Relaxed structures: GeSi2C2Sn

Films of GeSi2C2Sn with (010) faces were cut to different thicknesses. Each has the bulk's composition, and bare surfaces. Indices refer to the conventional cell of the ordered crystal (Cm). The in-plane lattice was held at the bulk's, and all atoms relaxed.

GeSi2C2Sn (Cm), relaxed in PBEsol (VASP):
{"group": "Cm", "cell": {"a": 11.401, "b": 3.436, "c": 5.063, "beta": 114.5}, "sites": [["C", "2a", 0.1649, 0.5, 0.7123], ["C", "2a", 0.4919, 0.5, 0.9662], ["Ge", "2a", 0.3474, 0, 0.3335], ["Si", "2a", 0.0186, 0.5, 0.7979], ["Si", "2a", 0.3336, 0.5, 0.0144], ["Sn", "2a", 0.1437, 0, 0.4257]]}

The (010) surface of GeSi2C2Sn (Cm), 3.4 Å film, relaxed in PBEsol (VASP):
12
Lattice="10.38 -0.0018 0 -0.1616 5.0602 0 0 0 14.7184" pbc="T T F"
Ge 1.371 2.617 5.517
Sn 3.461 3.563 6.776
C 5.375 2.688 6.974
Si 10.157 3.637 7.018
C 8.505 2.925 7.122
Si 1.747 1.009 7.183
Si 6.856 3.538 7.535
C 3.395 0.396 7.596
C 0.265 0.159 7.745
Si 5.048 1.108 7.7
Sn 8.731 1.032 7.942
Ge 6.642 0.086 9.202

The (010) surface of GeSi2C2Sn (Cm), 5.2 Å film, relaxed in PBEsol (VASP):
18
Lattice="10.38 -0.0018 0 -0.1616 5.0602 0 0 0 16.4369" pbc="T T F"
Ge 1.435 2.23 5.933
C 8.559 2.915 6.487
Sn 3.455 3.788 6.6
C 5.235 2.558 6.66
Si 6.852 3.344 6.749
Si 10.135 3.697 6.851
Ge 6.741 0.099 8.218
C 3.459 0.329 8.218
Si 1.76 1.186 8.218
Sn 8.893 1.497 8.218
Si 4.906 1.561 8.218
C 0.013 5.053 8.218
Si 10.135 3.697 9.586
Si 6.852 3.344 9.688
C 5.235 2.558 9.777
Sn 3.455 3.788 9.836
C 8.559 2.915 9.95
Ge 1.435 2.23 10.504

The (010) surface of GeSi2C2Sn (Cm), 6.9 Å film, relaxed in PBEsol (VASP):
24
Lattice="10.38 -0.0018 0 -0.1616 5.0602 0 0 0 18.1553" pbc="T T F"
Ge 1.406 2.249 5.933
C 8.534 2.898 6.6
Si 6.827 3.402 6.726
Sn 3.453 3.718 6.706
C 5.24 2.579 6.771
Si 10.112 3.685 6.916
Si 1.731 1.024 8.128
Ge 6.782 0.049 8.208
C 3.477 0.3 8.157
Sn 8.881 1.445 8.17
Si 4.962 1.476 8.203
C -0.013 4.995 8.241
C 5.258 2.464 9.914
Ge 1.511 2.58 9.947
C 8.586 2.829 9.998
Si 6.84 3.554 10.028
Sn 3.61 3.976 9.985
Si 10.071 4.006 9.953
Si 5.002 1.155 11.24
C 0.131 0.049 11.384
Si 1.718 0.873 11.429
Sn 8.724 1.187 11.45
C 3.424 0.369 11.555
Ge 6.515 4.778 12.222
